Relaxed structures: FeCo2

Films of FeCo2 with (110) faces were cut to different thicknesses. Each has the bulk's composition, and bare surfaces. Indices refer to the conventional cell of the ordered crystal (C2/m). On the cubic axes of the simpler crystal in which Fe and Co aren't told apart, (110) is of the type {211}. The in-plane lattice was held at the bulk's, and all atoms relaxed.

FeCo2 (C2/m), spin-polarized, relaxed in r2SCAN:
{"group": "C2/m", "cell": {"a": 8.482, "b": 3.981, "c": 4.897, "beta": 125.22}, "sites": [["Co", "4i", 0.002, 0.5, 0.7518], ["Co", "4i", 0.1661, 0, 0.5832], ["Fe", "4i", 0.1691, 0, 0.0867]]}

The (110) surface of FeCo2 (C2/m), 3.4 Å film, spin-polarized, relaxed in PBEsol:
6
Lattice="4.6203 0 0 -2.1071 4.129 0 0 0 15.274" pbc="T T F"
Fe -1.112 3.843 6.434
Co 2.243 1.765 6.739
Co -0.158 1.51 7.637
Co 1.009 3.63 7.637
Co -1.391 3.375 8.535
Fe 1.964 1.297 8.84

The (110) surface of FeCo2 (C2/m), 3.4 Å film, spin-polarized, relaxed in r2SCAN:
6
Lattice="4.6852 0.0051 0 -2.1321 4.174 0 0 0 15.274" pbc="T T F"
Fe -1.081 3.949 6.426
Co 2.293 1.811 6.736
Co -0.167 1.532 7.637
Co 1.036 3.668 7.637
Co -1.423 3.389 8.538
Fe 1.951 1.251 8.848

The (110) surface of FeCo2 (C2/m), 6.8 Å film, spin-polarized, relaxed in PBEsol:
12
Lattice="4.6203 0 0 -2.1071 4.129 0 0 0 18.6754" pbc="T T F"
Fe -0.949 4.062 6.761
Co 2.402 2.005 6.908
Co 0.096 2.01 7.519
Co 1.363 4.067 7.53
Fe 1.811 1.009 8.967
Co -1.552 3.101 8.964
Fe -0.513 1.014 9.708
Co 0.743 3.051 9.712
Co 2.447 2.085 11.145
Co 1.201 0.012 11.157
Co 3.516 0.017 11.768
Fe 0.139 2.09 11.914

The (110) surface of FeCo2 (C2/m), 6.8 Å film, spin-polarized, relaxed in r2SCAN (doubtful: this method may have relaxed the cell to another structure than the given one):
12
Lattice="4.6852 0.0051 0 -2.1321 4.174 0 0 0 18.6754" pbc="T T F"
Fe -1.083 3.915 6.541
Co 2.325 1.837 6.645
Co -0.183 1.543 7.559
Co 1.075 3.653 7.56
Fe 1.914 1.198 8.798
Co -1.472 3.276 8.772
Fe 4.089 0.854 9.877
Co 0.658 2.945 9.903
Co 1.501 0.504 11.116
Co 2.796 2.573 11.116
Co 3.678 0.215 12.03
Fe 0.269 2.306 12.134

The (110) surface of FeCo2 (C2/m), 10.2 Å film, spin-polarized, relaxed in PBEsol:
18
Lattice="4.6203 0 0 -2.1071 4.129 0 0 0 22.0767" pbc="T T F"
Fe -1.111 3.816 6.56
Co 2.251 1.771 6.681
Co 1.037 3.625 7.546
Co -0.172 1.513 7.575
Fe 1.905 1.185 8.805
Co -1.454 3.257 8.764
Fe 4.012 0.837 9.886
Co 0.668 2.902 9.896
Co 1.459 0.492 11.022
Co 2.797 2.542 11.055
Co 3.589 0.132 12.181
Fe 0.245 2.197 12.191
Fe 2.352 1.849 13.272
Co -1.016 3.906 13.313
Co -0.191 1.521 14.501
Co 1.112 3.538 14.53
Co 2.005 1.262 15.396
Fe -1.36 3.346 15.517

The (110) surface of FeCo2 (C2/m), 10.2 Å film, spin-polarized, relaxed in r2SCAN:
18
Lattice="4.6852 0.0051 0 -2.1321 4.174 0 0 0 22.0767" pbc="T T F"
Fe -1.076 3.906 6.505
Co 2.328 1.828 6.607
Co -0.181 1.531 7.539
Co 1.083 3.649 7.533
Co -1.455 3.283 8.731
Fe 1.926 1.205 8.76
Fe 4.089 0.843 9.886
Co 0.668 2.938 9.878
Co 1.509 0.492 11.04
Co 2.81 2.581 11.036
Co 3.652 0.135 12.198
Fe 0.231 2.23 12.191
Fe 2.393 1.868 13.317
Co -1.043 3.959 13.346
Co -0.185 1.537 14.538
Co 1.105 3.598 14.543
Co 1.992 1.245 15.469
Fe -1.422 3.336 15.571

The (110) surface of FeCo2 (C2/m), 13.6 Å film, spin-polarized, relaxed in PBEsol:
24
Lattice="4.6203 0 0 -2.1071 4.129 0 0 0 25.4781" pbc="T T F"
Fe -1.102 3.832 6.563
Co 2.261 1.789 6.686
Co 1.045 3.641 7.55
Co -0.161 1.53 7.574
Fe 1.907 1.189 8.81
Co -1.454 3.26 8.771
Fe 4.014 0.845 9.879
Co 0.672 2.91 9.89
Co 1.449 0.491 11.034
Co 2.798 2.53 11.077
Co 3.614 0.163 12.15
Fe 0.265 2.227 12.17
Fe 2.33 1.818 13.309
Co -1.018 3.882 13.328
Co -0.203 1.515 14.401
Co 1.146 3.554 14.444
Co 1.923 1.135 15.588
Fe -1.418 3.2 15.599
Co 4.049 0.784 16.707
Fe 0.688 2.856 16.668
Co 1.55 0.404 17.928
Co 2.756 2.515 17.904
Co 0.334 2.256 18.792
Fe 3.697 0.213 18.916

The (110) surface of FeCo2 (C2/m), 13.6 Å film, spin-polarized, relaxed in r2SCAN:
24
Lattice="4.6852 0.0051 0 -2.1321 4.174 0 0 0 25.4781" pbc="T T F"
Fe -1.072 3.901 6.487
Co 2.332 1.825 6.584
Co -0.174 1.525 7.521
Co 1.086 3.644 7.511
Fe 1.932 1.199 8.737
Co -1.452 3.277 8.712
Fe 4.092 0.836 9.863
Co 0.673 2.931 9.85
Co 1.513 0.491 11.01
Co 2.818 2.572 11.021
Co 3.664 0.139 12.161
Fe 0.244 2.235 12.155
Fe 2.392 1.859 13.323
Co -1.028 3.955 13.317
Co -0.182 1.522 14.457
Co 1.123 3.603 14.468
Co 1.963 1.163 15.628
Fe -1.456 3.258 15.615
Fe 0.704 2.895 16.741
Co 4.088 0.817 16.766
Co 1.55 0.45 17.967
Co 2.81 2.569 17.957
Co 0.304 2.269 18.894
Fe 3.708 0.193 18.991
